Computed properties of TaNbMo2As8 (P1)

TaNbMo2As8 was built from NbMoAs4 (Cm; itself made from NbAs2 by substitution) by replacing 50% of the Nb by Ta in an ordered pattern.

r2SCAN: meta-GGA DFT (VASP), gave the structure
PBE: plane-wave DFT (GPAW), relaxed for itself
PET-OMAD-S: machine-learned potential, relaxed for itself

Computing times, on virtual CPUs of a shared server
Method | k-points | One run
r2SCAN (VASP) | 7×5×5 | not given
r2SCAN (GPAW) | 7×5×5 | 6.5 min on 8 CPUs
PBE (GPAW) | 7×5×5 | 2.4 min on 8 CPUs
LAK (VASP) | 7×5×5 | not given
PET-OMAD-S | n/a | under 1 s on 1 CPU
One run is the wall time to compute the 12-atom cell from scratch, at fixed geometry with those k-points, plus any analysis of its bands, orbitals and charges, which differs between methods.

The density of states is a broadened average over interpolated bands, and can be 20% or more from the value at the Fermi level itself.

The crystal is triclinic (P1). Its primitive cell in POSCAR format:
TaNbMo2As8
1.0
-1.6891 2.2429 -4.0279
6.7581 0.0024 0.0006
-1.6919 -5.5187 -4.0155
As Ta Nb Mo
8 1 1 2
Direct
0.7567 0.5714 0.5269
0.7568 0.0702 0.5268
0.2402 0.9262 0.4647
0.2399 0.4263 0.4643
0.7045 0.7029 0.1081
0.7038 0.2033 0.1086
0.2992 0.7994 0.8983
0.2984 0.2992 0.8982
0.8864 0.9224 0.8029
0.8864 0.4222 0.8021
0.1135 0.5778 0.1992
0.1143 0.0786 0.1998

At 0 K, PET-OMAD-S finds no imaginary vibration in a supercell of 24 atoms.

Formation energy (eV/atom): r2SCAN gives −0.406, PBE gives −0.360, PET-OMAD-S gives −0.431
Volume per atom (Å³): r2SCAN gives 17.59, PBE gives 17.79, PET-OMAD-S gives 17.14
Bulk modulus (GPa): PET-OMAD-S gives 136
Density of states within 0.4 eV of E_F (states/eV per atom): r2SCAN gives 0.40, PBE gives 0.43

It has no band gap in r2SCAN.